Relaxed structures: WMoSe2Te2

Hydrostatic pressure was applied to WMoSe2Te2. The atoms and the lattice relaxed at each pressure.

WMoSe2Te2 (P3m1), at 1.5 GPa, relaxed in PBE+D3(BJ) (VASP):
{"group": "P3m1", "cell": {"a": 3.367, "c": 13.006}, "sites": [["Mo", "1a", 0, 0, 0.743], ["Se", "1a", 0, 0, 0.1181], ["Se", "1c", "2/3", "1/3", 0.6183], ["Te", "1a", 0, 0, 0.3893], ["Te", "1c", "2/3", "1/3", 0.8876], ["W", "1c", "2/3", "1/3", 0.2438]]}

WMoSe2Te2 (P3m1), at 3 GPa, relaxed in PBE+D3(BJ) (VASP):
{"group": "P3m1", "cell": {"a": 3.348, "c": 12.864}, "sites": [["Mo", "1a", 0, 0, 0.7429], ["Se", "1a", 0, 0, 0.1163], ["Se", "1c", "2/3", "1/3", 0.6167], ["Te", "1a", 0, 0, 0.391], ["Te", "1c", "2/3", "1/3", 0.8893], ["W", "1c", "2/3", "1/3", 0.2437]]}

WMoSe2Te2 (P3m1), at 4.5 GPa, relaxed in PBE+D3(BJ) (VASP):
{"group": "P3m1", "cell": {"a": 3.331, "c": 12.75}, "sites": [["Mo", "1a", 0, 0, 0.7429], ["Se", "1a", 0, 0, 0.115], ["Se", "1c", "2/3", "1/3", 0.6154], ["Te", "1a", 0, 0, 0.3925], ["Te", "1c", "2/3", "1/3", 0.8907], ["W", "1c", "2/3", "1/3", 0.2436]]}
